Crystal record: CaBi2GeO6 (R3)

This crystal was derived from CaBi2SnO6 (R3) by replacing Sn by Nb, then replacing Nb by Ge.

We optimised the atoms and lattice with plane-wave r2SCAN in VASP, keeping the symmetry. We then ran G0W0@HSE06 (VASP) on the result. For comparison we relaxed it with PBEsol (VASP).

Computing times, on virtual CPUs of a shared Intel Xeon server
Method | k-points | One run
r2SCAN (VASP) | 7×7×7 | 3.9 min on 4 CPUs
PBEsol (VASP) | 7×7×7 | 2.4 min on 2 CPUs
HSE06 (VASP) | 6×6×6 | 27 min on 16 CPUs
G0W0@HSE06 (VASP) | 4×4×4 | 2.1 h on 16 CPUs
QSGW (VASP) | 2×2×2 | 33 min on 8 CPUs
G0W0+BSE (VASP) | 5×5×5 | 9.9 min on 16 CPUs
One run is the wall time to compute the 10-atom cell from scratch, at fixed geometry with those k-points, plus any analysis of its bands, orbitals and charges, which differs between methods. HSE06 (VASP) takes its exact exchange from every second k-point along each axis. The time of a method with +BSE in its name includes its semilocal bands and screening, but not the run whose gap it borrows.

The G0W0@HSE06 gap is rough, as its basis and k-mesh aren't fully converged. Spin-orbit coupling is left out of the properties listed below, though the crystal holds Bi. Optical values are for the mean permittivity over polarisations, from direct transitions, broadened by 0.1 eV or more, and lack excitons, local fields and phonons. They have a k-mesh of their own (10×10×10), which can leave them a few per cent off. For G0W0@HSE06 they come from the transitions of r2SCAN, all moved by the difference between the direct gaps, which can jump by a few tenths of an eV where that gap changes its k-point or its bands. The onset of absorption is not the band gap. In tests on known crystals, it was typically 23% too low in PBEsol and 8% too low in r2SCAN. In tests on transparent crystals, the index at 589 nm was typically 11% too high in PBEsol and 6% too high in r2SCAN.

The crystal is trigonal (R3). Its primitive cell in extended XYZ format, in Å:
10
Lattice="2.8671 1.6553 4.7731 -2.8671 1.6553 4.7731 0 -3.3107 4.7731" pbc="T T T"
O -0.428 1.592 7.94
O 1.593 -0.426 7.94
O -1.165 -1.166 7.94
O -1.458 0.226 5.719
O 0.924 1.15 5.719
O 0.533 -1.375 5.719
Ca 0 0 14.3
Ge 0 0 7.012
Bi 0 0 11.13
Bi 0 0 3.986

Property | r2SCAN | G0W0@HSE06 | PBEsol
Band gap (eV) | 3.48 | 4.45 | 3.02
Formation energy (eV/atom) | −1.868 | n/a | −1.814
Volume per atom (Å³) | 13.59 | n/a | 13.43
Onset of strong absorption (10 per μm), in eV | 3.63 | 4.56 | 3.15
Reflectance at 589 nm (%) | 17.6 | 15.2 | 21.0
Refractive index at 589 nm | 2.45 | 2.28 | 2.69

In r2SCAN the gap is indirect; the valence edge is mainly O p; the conduction edge is mainly Bi p and O p. QSGW tends to overestimate gaps. The self-consistent QSGW in the program VASP gives a band gap of 5.01 eV. Excitons were added by the Bethe-Salpeter equation (G0W0+BSE, in VASP), on PBEsol bands moved rigidly to the gap of G0W0@HSE06. The equation's k-mesh and limited bands can put its refractive index 5% off, or 10% near the absorption edge. Too narrow a borrowed gap puts the excitons too low by as much, and an index too high. In G0W0+BSE, the mean refractive index at 589 nm is 2.54.

At 0 K, the machine-learned potential SevenNet-0 finds no imaginary vibration in a supercell of 80 atoms.